Relaxed structures: WTi3O8

One point defect at a time was put into WTi3O8: O vacancy (site 1 of 3); Ti vacancy (site 2 of 2). The perfect cell has 36 atoms. Its lattice was held, and the atoms relaxed.

WTi3O8 (C2/m), spin-polarized, relaxed in r2SCAN:
{"group": "C2/m", "cell": {"a": 9.316, "b": 5.919, "c": 4.654, "beta": 90.9}, "sites": [["O", "4i", 0.1505, 0.5, 0.7987], ["O", "4i", 0.1523, 0, 0.8049], ["O", "8j", 0.0987, 0.2534, 0.3011], ["Ti", "2c", 0, 0, 0.5], ["Ti", "4e", 0.25, 0.25, 0], ["W", "2d", 0, 0.5, 0.5]]}

WTi3O8 (C2/m), spin-polarized, relaxed in PBEsol (doubtful):
{"group": "C2/m", "cell": {"a": 9.343, "b": 5.85, "c": 4.65, "beta": 90.99}, "sites": [["O", "4i", 0.1509, 0.5, 0.7962], ["O", "4i", 0.152, 0, 0.8033], ["O", "8j", 0.0987, 0.255, 0.2987], ["Ti", "2c", 0, 0, 0.5], ["Ti", "4e", 0.25, 0.25, 0], ["W", "2d", 0, 0.5, 0.5]]}

A neutral O vacancy (site 1 of 3) in WTi3O8 (C2/m), 36-atom cell, spin-polarized, relaxed in r2SCAN:
35
Lattice="-4.6209 -2.9594 4.6171 4.6945 -2.9594 4.6906 0.0368 5.9187 4.6539" pbc="T T T"
Ti 0.031 0.078 2.295
O 0.915 -1.546 3.255
O 0.99 1.519 3.258
O -1.335 -0.025 3.799
Ti -2.324 -1.47 4.496
Ti 2.111 -1.452 4.801
O -3.2 -2.929 5.551
O -3.177 -0.045 5.597
O 1.459 0.107 5.563
O 1.461 2.963 5.593
O 1.422 -3.07 5.663
O -0.859 1.552 6.049
O 3.695 -1.464 6.117
O -0.816 4.393 6.07
W -0.076 -2.765 6.929
Ti 0.009 -0.24 6.908
W 0.129 2.839 6.998
O 0.99 -4.472 7.918
O -3.721 1.469 7.859
O 1.02 1.552 7.922
O 1.028 -1.537 7.979
O -1.309 2.972 8.349
O -1.348 -3.109 8.379
O 3.333 -0.009 8.394
O -1.316 0.138 8.354
O 3.306 2.937 8.441
Ti -2.079 -1.488 9.064
Ti -2.271 1.465 9.339
Ti 2.372 -1.423 9.359
Ti 2.516 1.517 9.411
O 1.516 -0.001 10.235
O -0.779 -1.495 10.647
O -0.891 1.485 10.688
W 0.083 -2.956 11.604
Ti 0.043 0.1 11.695

A neutral O vacancy (site 1 of 3) in WTi3O8 (C2/m), 36-atom cell, spin-polarized, relaxed in PBEsol (doubtful):
35
Lattice="-4.6309 -2.925 4.6101 4.7116 -2.925 4.6905 0.0403 5.85 4.6503" pbc="T T T"
Ti 0.009 0.01 2.309
O 0.974 1.513 3.22
O 0.934 -1.51 3.272
O -1.327 -0.029 3.791
Ti -2.35 -1.462 4.513
Ti 2.144 -1.439 4.808
O -3.206 -2.892 5.553
O -3.186 -0.034 5.592
O 1.473 0.127 5.563
O 1.472 2.916 5.589
O 1.434 -3.053 5.669
O -0.855 1.517 6.039
O 3.745 -1.443 6.134
O -0.82 4.334 6.054
Ti 0.043 -0.194 6.915
W -0.046 -2.778 6.952
W 0.118 2.831 6.991
O 1.003 -4.376 7.928
O -3.719 1.437 7.868
O 1.025 1.495 7.92
O 1.042 -1.523 7.977
O -1.309 0.142 8.337
O -1.303 2.946 8.348
O -1.343 -3.088 8.382
O 3.347 -0.013 8.384
O 3.327 2.919 8.43
Ti -2.121 -1.467 9.033
Ti -2.274 1.445 9.331
Ti 2.491 1.516 9.335
Ti 2.405 -1.415 9.36
O 1.516 -0.012 10.247
O -0.792 -1.49 10.623
O -0.884 1.487 10.677
W 0.083 -2.883 11.591
Ti 0.079 0.109 11.65

A neutral Ti vacancy (site 2 of 2) in WTi3O8 (C2/m), 36-atom cell, spin-polarized, relaxed in r2SCAN:
{"group": "P-1", "cell": {"a": 7.171, "b": 7.266, "c": 7.529, "alpha": 85.3, "beta": 85.96, "gamma": 80.36}, "sites": [["O", "2i", 0.0596, 0.2626, 0.8859], ["O", "2i", 0.077, 0.3817, 0.2318], ["O", "2i", 0.0858, 0.7776, 0.4298], ["O", "2i", 0.1253, 0.9168, 0.7417], ["O", "2i", 0.2155, 0.407, 0.5656], ["O", "2i", 0.2505, 0.5549, 0.8986], ["O", "2i", 0.2692, 0.9463, 0.1096], ["O", "2i", 0.2797, 0.088, 0.4373], ["O", "2i", 0.3858, 0.5799, 0.225], ["O", "2i", 0.4132, 0.1153, 0.7627], ["O", "2i", 0.4169, 0.7099, 0.5659], ["O", "2i", 0.4491, 0.2575, 0.096], ["Ti", "1c", 0, 0.5, 0], ["Ti", "1d", 0.5, 0, 0], ["Ti", "2i", 0.1619, 0.6586, 0.6648], ["Ti", "2i", 0.3267, 0.8454, 0.3243], ["Ti", "2i", 0.3401, 0.3273, 0.3482], ["W", "1e", 0.5, 0.5, 0], ["W", "2i", 0.1548, 0.1529, 0.6892]]}

A neutral Ti vacancy (site 2 of 2) in WTi3O8 (C2/m), 36-atom cell, spin-polarized, relaxed in PBEsol (doubtful):
{"group": "P-1", "cell": {"a": 7.159, "b": 7.263, "c": 7.473, "alpha": 84.83, "beta": 85.56, "gamma": 80.75}, "sites": [["O", "2i", 0.0599, 0.2631, 0.8879], ["O", "2i", 0.078, 0.3827, 0.2318], ["O", "2i", 0.0854, 0.7761, 0.4299], ["O", "2i", 0.1243, 0.9151, 0.7426], ["O", "2i", 0.2165, 0.4069, 0.567], ["O", "2i", 0.2506, 0.5555, 0.9001], ["O", "2i", 0.269, 0.9449, 0.1089], ["O", "2i", 0.2782, 0.088, 0.4371], ["O", "2i", 0.3868, 0.5801, 0.2266], ["O", "2i", 0.4133, 0.1144, 0.7621], ["O", "2i", 0.4163, 0.7109, 0.5668], ["O", "2i", 0.4477, 0.2569, 0.0956], ["Ti", "1c", 0, 0.5, 0], ["Ti", "1d", 0.5, 0, 0], ["Ti", "2i", 0.1638, 0.6601, 0.6644], ["Ti", "2i", 0.3278, 0.846, 0.3262], ["Ti", "2i", 0.3379, 0.3291, 0.3466], ["W", "1e", 0.5, 0.5, 0], ["W", "2i", 0.1546, 0.1532, 0.689]]}
